Relaxed structures: Ta2PtPd4

Films of Ta2PtPd4 were cut with (001) or (100) faces. Each has the bulk's composition, and bare surfaces. Indices refer to the conventional cell of the ordered crystal (C2/m). The in-plane lattice was held at the bulk's, and all atoms relaxed.

Ta2PtPd4 (C2/m), relaxed in PBEsol (VASP):
{"group": "C2/m", "cell": {"a": 8.935, "b": 3.796, "c": 6.322, "beta": 96.44}, "sites": [["Pd", "4i", 0.1376, 0, 0.4299], ["Pd", "4i", 0.2137, 0.5, 0.1426], ["Pt", "2a", 0, 0, 0], ["Ta", "4i", 0.0775, 0.5, 0.7268]]}

Ta2PtPd4 (C2/m), relaxed in PBEsol+SOC (our DFT code):
{"group": "C2/m", "cell": {"a": 8.93, "b": 3.798, "c": 6.319, "beta": 96.47}, "sites": [["Pd", "4i", 0.1376, 0, 0.4296], ["Pd", "4i", 0.2137, 0.5, 0.1425], ["Pt", "2a", 0, 0, 0], ["Ta", "4i", 0.0774, 0.5, 0.7268]]}

Ta2PtPd4 (C2/m), relaxed in r2SCAN+SOC (our DFT code):
{"group": "C2/m", "cell": {"a": 9.007, "b": 3.788, "c": 6.387, "beta": 96.21}, "sites": [["Pd", "4i", 0.1373, 0, 0.4302], ["Pd", "4i", 0.2144, 0.5, 0.1433], ["Pt", "2a", 0, 0, 0], ["Ta", "4i", 0.0774, 0.5, 0.7274]]}

The (001) surface of Ta2PtPd4 (C2/m), 12.6 Å film, relaxed in r2SCAN (our DFT code):
14
Lattice="3.7856 0 0 -1.8928 4.5066 0 0 0 24.691" pbc="T T F"
Pd 0 1.548 6.503
Ta 0 4.413 7.499
Pd 1.893 2.651 8.139
Pt 0 0.758 9.152
Pd 0 3.414 10.077
Ta 1.893 1.627 10.91
Pd 1.893 4.296 11.907
Pd 0 2.37 12.784
Ta 1.893 0.533 13.781
Pd 1.893 3.253 14.614
Pt 0 1.402 15.539
Pd 0 4.016 16.552
Ta 1.893 2.253 17.192
Pd 0 0.612 18.188

The (001) surface of Ta2PtPd4 (C2/m), 12.6 Å film, relaxed in PBEsol (VASP):
14
Lattice="3.7958 0 0 -1.8979 4.4675 0 0 0 24.691" pbc="T T F"
Pd 0 1.563 6.589
Ta 0 4.347 7.538
Pd 1.898 2.586 8.228
Pt 0 0.721 9.185
Pd 0 3.377 10.105
Ta 1.898 1.605 10.928
Pd 1.898 4.257 11.907
Pd 0 2.352 12.784
Ta 1.898 0.536 13.763
Pd 1.898 3.231 14.586
Pt 0 1.42 15.506
Pd 0 4.022 16.463
Ta 1.898 2.261 17.153
Pd 0 0.578 18.102

The (001) surface of Ta2PtPd4 (C2/m), 12.6 Å film, relaxed in PBEsol+SOC (our DFT code):
14
Lattice="3.7989 0 0 -1.8994 4.4646 0 0 0 24.691" pbc="T T F"
Pd 0 1.554 6.594
Ta 0 4.342 7.54
Pd 1.899 2.58 8.232
Pt 0 0.717 9.186
Pd 0 3.373 10.105
Ta 1.899 1.603 10.929
Pd 1.899 4.254 11.906
Pd 0 2.35 12.785
Ta 1.899 0.537 13.762
Pd 1.899 3.232 14.586
Pt 0 1.423 15.505
Pd 0 4.024 16.459
Ta 1.899 2.263 17.151
Pd 0 0.586 18.097

The (001) surface of Ta2PtPd4 (C2/m), 12.6 Å film, relaxed in r2SCAN+SOC (our DFT code):
14
Lattice="3.7878 0 0 -1.8939 4.5035 0 0 0 24.691" pbc="T T F"
Pd 0 1.544 6.51
Ta 0 4.406 7.501
Pd 1.894 2.643 8.146
Pt 0 0.752 9.152
Pd 0 3.409 10.078
Ta 1.894 1.624 10.91
Pd 1.894 4.293 11.905
Pd 0 2.368 12.786
Ta 1.894 0.535 13.781
Pd 1.894 3.253 14.613
Pt 0 1.406 15.539
Pd 0 4.019 16.545
Ta 1.894 2.256 17.19
Pd 0 0.614 18.181

The (100) surface of Ta2PtPd4 (C2/m), 8.9 Å film, relaxed in r2SCAN (our DFT code):
14
Lattice="3.7856 0 0 0 6.3898 0 0 0 21.2331" pbc="T T F"
Pd 0 5.201 6.603
Pd 1.893 3.273 7.241
Ta 0 1.308 7.821
Pt 1.893 5.972 8.282
Ta 0 4.061 9.022
Pd 1.893 2.074 9.647
Pd 0 0.178 10.309
Pd 1.893 4.685 10.924
Pd 0 2.79 11.587
Ta 1.893 0.803 12.211
Pt 0 5.28 12.952
Ta 1.893 3.555 13.412
Pd 0 1.591 13.992
Pd 1.893 6.052 14.63

The (100) surface of Ta2PtPd4 (C2/m), 8.9 Å film, relaxed in PBEsol (VASP):
14
Lattice="3.7958 0 0 0 6.3217 0 0 0 21.2331" pbc="T T F"
Pd 0 5.159 6.642
Pd 1.898 3.259 7.274
Ta 0 1.31 7.832
Pt 1.898 5.911 8.303
Ta 0 4.021 9.043
Pd 1.898 2.05 9.654
Pd 0 0.173 10.301
Pd 1.898 4.638 10.932
Pd 0 2.762 11.579
Ta 1.898 0.79 12.191
Pt 0 5.222 12.93
Ta 1.898 3.501 13.401
Pd 0 1.553 13.959
Pd 1.898 5.975 14.591

The (100) surface of Ta2PtPd4 (C2/m), 8.9 Å film, relaxed in PBEsol+SOC (our DFT code):
14
Lattice="3.7989 0 0 0 6.3191 0 0 0 21.2331" pbc="T T F"
Pd 0 5.159 6.648
Pd 1.899 3.26 7.276
Ta 0 1.308 7.831
Pt 1.899 5.911 8.307
Ta 0 4.021 9.045
Pd 1.899 2.05 9.655
Pd 0 0.173 10.302
Pd 1.899 4.636 10.931
Pd 0 2.76 11.578
Ta 1.899 0.789 12.188
Pt 0 5.217 12.926
Ta 1.899 3.501 13.402
Pd 0 1.549 13.957
Pd 1.899 5.97 14.586

The (100) surface of Ta2PtPd4 (C2/m), 8.9 Å film, relaxed in r2SCAN+SOC (our DFT code):
14
Lattice="3.7878 0 0 0 6.3871 0 0 0 21.2331" pbc="T T F"
Pd 0 5.203 6.607
Pd 1.894 3.276 7.244
Ta 0 1.306 7.819
Pt 1.894 5.972 8.283
Ta 0 4.06 9.024
Pd 1.894 2.073 9.646
Pd 0 0.178 10.31
Pd 1.894 4.684 10.923
Pd 0 2.788 11.587
Ta 1.894 0.801 12.209
Pt 0 5.276 12.95
Ta 1.894 3.555 13.414
Pd 0 1.585 13.989
Pd 1.894 6.046 14.626
